Relaxed structures: HfZrNb2Sn2

In HfZrNb2Sn2, one Sn atom in 10 (next to 4 Hf, 4 Nb and 1 Zr) was replaced by Al, Ga or Sb. All runs used one cell of 30 atoms, in which the atoms and the lattice relaxed.

HfZrNb2Sn2 (I4mm), relaxed in PBEsol:
{"group": "I4mm", "cell": {"a": 4.009, "c": 15.303}, "sites": [["Hf", "2a", 0, 0, 0.0004], ["Nb", "4b", 0, 0.5, 0.3296], ["Sn", "2a", 0, 0, 0.1913], ["Sn", "2a", 0, 0, 0.4668], ["Zr", "2a", 0, 0, 0.6567]]}

HfZrNb2Sn2 (I4mm), relaxed in HSE06:
{"group": "I4mm", "cell": {"a": 4.031, "c": 15.414}, "sites": [["Hf", "2a", 0, 0, 0.0013], ["Nb", "4b", 0, 0.5, 0.3295], ["Sn", "2a", 0, 0, 0.1922], ["Sn", "2a", 0, 0, 0.4659], ["Zr", "2a", 0, 0, 0.656]]}

HfZrNb2Sn2 (I4mm), relaxed in HISS:
{"group": "I4mm", "cell": {"a": 4.024, "c": 15.376}, "sites": [["Hf", "2a", 0, 0, 0.0014], ["Nb", "4b", 0, 0.5, 0.3295], ["Sn", "2a", 0, 0, 0.1925], ["Sn", "2a", 0, 0, 0.4656], ["Zr", "2a", 0, 0, 0.6559]]}

Al substituting for Sn (next to 4 Hf, 4 Nb and 1 Zr) in HfZrNb2Sn2 (I4mm), 1 in 10, relaxed in r2SCAN:
{"group": "I4", "cell": {"a": 9.01, "c": 15.425}, "sites": [["Al", "2a", 0, 0, 0.1397], ["Hf", "2a", 0, 0, 0.5993], ["Hf", "8c", 0.0981, 0.7112, 0.0999], ["Nb", "4b", 0, 0.5, 0.2705], ["Nb", "8c", 0.0993, 0.1991, 0.2686], ["Nb", "8c", 0.1009, 0.1992, 0.7699], ["Sn", "2a", 0, 0, 0.4082], ["Sn", "8c", 0.0959, 0.698, 0.6323], ["Sn", "8c", 0.0997, 0.701, 0.9085], ["Zr", "2a", 0, 0, 0.9521], ["Zr", "8c", 0.1002, 0.6998, 0.4429]]}

Al substituting for Sn (next to 4 Hf, 4 Nb and 1 Zr) in HfZrNb2Sn2 (I4mm), 1 in 10, relaxed in PBEsol:
{"group": "I4", "cell": {"a": 8.923, "c": 15.304}, "sites": [["Al", "2a", 0, 0, 0.1392], ["Hf", "2a", 0, 0, 0.5987], ["Hf", "8c", 0.0984, 0.7106, 0.0995], ["Nb", "4b", 0, 0.5, 0.2706], ["Nb", "8c", 0.0993, 0.1991, 0.2688], ["Nb", "8c", 0.1009, 0.1993, 0.77], ["Sn", "2a", 0, 0, 0.4082], ["Sn", "8c", 0.096, 0.6979, 0.6323], ["Sn", "8c", 0.0997, 0.7011, 0.9085], ["Zr", "2a", 0, 0, 0.952], ["Zr", "8c", 0.1, 0.6999, 0.4432]]}

Al substituting for Sn (next to 4 Hf, 4 Nb and 1 Zr) in HfZrNb2Sn2 (I4mm), 1 in 10, relaxed in HSE06:
{"group": "I4", "cell": {"a": 8.98, "c": 15.404}, "sites": [["Al", "2a", 0, 0, 0.9399], ["Hf", "2a", 0, 0, 0.3982], ["Hf", "8c", 0.0982, 0.7101, 0.899], ["Nb", "4b", 0, 0.5, 0.0707], ["Nb", "8c", 0.0993, 0.199, 0.0688], ["Nb", "8c", 0.1007, 0.1994, 0.57], ["Sn", "2a", 0, 0, 0.2074], ["Sn", "8c", 0.0964, 0.6983, 0.4333], ["Sn", "8c", 0.0998, 0.701, 0.7077], ["Zr", "2a", 0, 0, 0.7518], ["Zr", "8c", 0.1001, 0.6997, 0.2437]]}

Al substituting for Sn (next to 4 Hf, 4 Nb and 1 Zr) in HfZrNb2Sn2 (I4mm), 1 in 10, relaxed in HISS:
{"group": "I4", "cell": {"a": 8.966, "c": 15.376}, "sites": [["Al", "2a", 0, 0, 0.1401], ["Hf", "2a", 0, 0, 0.5981], ["Hf", "8c", 0.0981, 0.71, 0.0988], ["Nb", "4b", 0, 0.5, 0.2706], ["Nb", "8c", 0.0993, 0.199, 0.2688], ["Nb", "8c", 0.1006, 0.1994, 0.7701], ["Sn", "2a", 0, 0, 0.4071], ["Sn", "8c", 0.0965, 0.6984, 0.6336], ["Sn", "8c", 0.0999, 0.7008, 0.9073], ["Zr", "2a", 0, 0, 0.9516], ["Zr", "8c", 0.1002, 0.6996, 0.444]]}

Ga substituting for Sn (next to 4 Hf, 4 Nb and 1 Zr) in HfZrNb2Sn2 (I4mm), 1 in 10, relaxed in r2SCAN:
{"group": "I4", "cell": {"a": 9.002, "c": 15.413}, "sites": [["Ga", "2a", 0, 0, 0.939], ["Hf", "2a", 0, 0, 0.3993], ["Hf", "8c", 0.0979, 0.7139, 0.9001], ["Nb", "4b", 0, 0.5, 0.0706], ["Nb", "8c", 0.0988, 0.1992, 0.0687], ["Nb", "8c", 0.1016, 0.1993, 0.5698], ["Sn", "2a", 0, 0, 0.2083], ["Sn", "8c", 0.0948, 0.6975, 0.4321], ["Sn", "8c", 0.0996, 0.7011, 0.7086], ["Zr", "2a", 0, 0, 0.7526], ["Zr", "8c", 0.1004, 0.6999, 0.2428]]}

Ga substituting for Sn (next to 4 Hf, 4 Nb and 1 Zr) in HfZrNb2Sn2 (I4mm), 1 in 10, relaxed in PBEsol:
{"group": "I4", "cell": {"a": 8.913, "c": 15.294}, "sites": [["Ga", "2a", 0, 0, 0.139], ["Hf", "2a", 0, 0, 0.5985], ["Hf", "8c", 0.0982, 0.7137, 0.0995], ["Nb", "4b", 0, 0.5, 0.2708], ["Nb", "8c", 0.0987, 0.1991, 0.2688], ["Nb", "8c", 0.1017, 0.1992, 0.7698], ["Sn", "2a", 0, 0, 0.4081], ["Sn", "8c", 0.0947, 0.6972, 0.6322], ["Sn", "8c", 0.0995, 0.7012, 0.9086], ["Zr", "2a", 0, 0, 0.9531], ["Zr", "8c", 0.1002, 0.7, 0.4432]]}

Ga substituting for Sn (next to 4 Hf, 4 Nb and 1 Zr) in HfZrNb2Sn2 (I4mm), 1 in 10, relaxed in HSE06:
{"group": "I4", "cell": {"a": 8.971, "c": 15.394}, "sites": [["Ga", "2a", 0, 0, 0.1395], ["Hf", "2a", 0, 0, 0.5982], ["Hf", "8c", 0.098, 0.7129, 0.099], ["Nb", "4b", 0, 0.5, 0.2708], ["Nb", "8c", 0.0989, 0.1992, 0.2689], ["Nb", "8c", 0.1014, 0.1994, 0.7699], ["Sn", "2a", 0, 0, 0.4073], ["Sn", "8c", 0.0952, 0.6977, 0.6331], ["Sn", "8c", 0.0996, 0.7011, 0.9077], ["Zr", "2a", 0, 0, 0.9525], ["Zr", "8c", 0.1003, 0.6999, 0.4436]]}

Ga substituting for Sn (next to 4 Hf, 4 Nb and 1 Zr) in HfZrNb2Sn2 (I4mm), 1 in 10, relaxed in HISS:
{"group": "I4", "cell": {"a": 8.956, "c": 15.366}, "sites": [["Ga", "2a", 0, 0, 0.14], ["Hf", "2a", 0, 0, 0.598], ["Hf", "8c", 0.0979, 0.7131, 0.0988], ["Nb", "4b", 0, 0.5, 0.2707], ["Nb", "8c", 0.0988, 0.1994, 0.2689], ["Nb", "8c", 0.1014, 0.1994, 0.7699], ["Sn", "2a", 0, 0, 0.4071], ["Sn", "8c", 0.0952, 0.6978, 0.6334], ["Sn", "8c", 0.0996, 0.7009, 0.9074], ["Zr", "2a", 0, 0, 0.9525], ["Zr", "8c", 0.1005, 0.6999, 0.4439]]}

Sb substituting for Sn (next to 4 Hf, 4 Nb and 1 Zr) in HfZrNb2Sn2 (I4mm), 1 in 10, relaxed in r2SCAN:
{"group": "I4", "cell": {"a": 9.057, "c": 15.394}, "sites": [["Hf", "2a", 0, 0, 0.6003], ["Hf", "8c", 0.0999, 0.7001, 0.1003], ["Nb", "4b", 0, 0.5, 0.2704], ["Nb", "8c", 0.0999, 0.1997, 0.7705], ["Nb", "8c", 0.1003, 0.2003, 0.2702], ["Sb", "2a", 0, 0, 0.1338], ["Sn", "2a", 0, 0, 0.4087], ["Sn", "8c", 0.0997, 0.7002, 0.6331], ["Sn", "8c", 0.1001, 0.7001, 0.9087], ["Zr", "2a", 0, 0, 0.9437], ["Zr", "8c", 0.0999, 0.6999, 0.4426]]}

Sb substituting for Sn (next to 4 Hf, 4 Nb and 1 Zr) in HfZrNb2Sn2 (I4mm), 1 in 10, relaxed in PBEsol:
{"group": "I4", "cell": {"a": 8.972, "c": 15.268}, "sites": [["Hf", "2a", 0, 0, 0.5999], ["Hf", "8c", 0.0999, 0.7004, 0.1001], ["Nb", "4b", 0, 0.5, 0.2704], ["Nb", "8c", 0.1, 0.1996, 0.7705], ["Nb", "8c", 0.1002, 0.2004, 0.2702], ["Sb", "2a", 0, 0, 0.134], ["Sn", "2a", 0, 0, 0.4086], ["Sn", "8c", 0.0995, 0.7001, 0.633], ["Sn", "8c", 0.1, 0.7001, 0.9087], ["Zr", "2a", 0, 0, 0.944], ["Zr", "8c", 0.0999, 0.7, 0.4427]]}

Sb substituting for Sn (next to 4 Hf, 4 Nb and 1 Zr) in HfZrNb2Sn2 (I4mm), 1 in 10, relaxed in HSE06:
{"group": "I4", "cell": {"a": 9.02, "c": 15.375}, "sites": [["Hf", "2a", 0, 0, 0.5991], ["Hf", "8c", 0.0999, 0.7003, 0.099], ["Nb", "4b", 0, 0.5, 0.2706], ["Nb", "8c", 0.0999, 0.1996, 0.7706], ["Nb", "8c", 0.1003, 0.2002, 0.2704], ["Sb", "2a", 0, 0, 0.135], ["Sn", "2a", 0, 0, 0.4078], ["Sn", "8c", 0.0997, 0.7001, 0.634], ["Sn", "8c", 0.1001, 0.7001, 0.9077], ["Zr", "2a", 0, 0, 0.9449], ["Zr", "8c", 0.0999, 0.6999, 0.4435]]}

Sb substituting for Sn (next to 4 Hf, 4 Nb and 1 Zr) in HfZrNb2Sn2 (I4mm), 1 in 10, relaxed in HISS:
{"group": "I4", "cell": {"a": 9.003, "c": 15.351}, "sites": [["Hf", "2a", 0, 0, 0.5986], ["Hf", "8c", 0.0999, 0.7002, 0.0985], ["Nb", "4b", 0, 0.5, 0.2706], ["Nb", "8c", 0.0999, 0.1997, 0.7706], ["Nb", "8c", 0.1002, 0.2002, 0.2704], ["Sb", "2a", 0, 0, 0.1352], ["Sn", "2a", 0, 0, 0.4075], ["Sn", "8c", 0.0998, 0.7001, 0.6344], ["Sn", "8c", 0.1001, 0.7001, 0.9074], ["Zr", "2a", 0, 0, 0.9453], ["Zr", "8c", 0.0998, 0.6999, 0.4439]]}
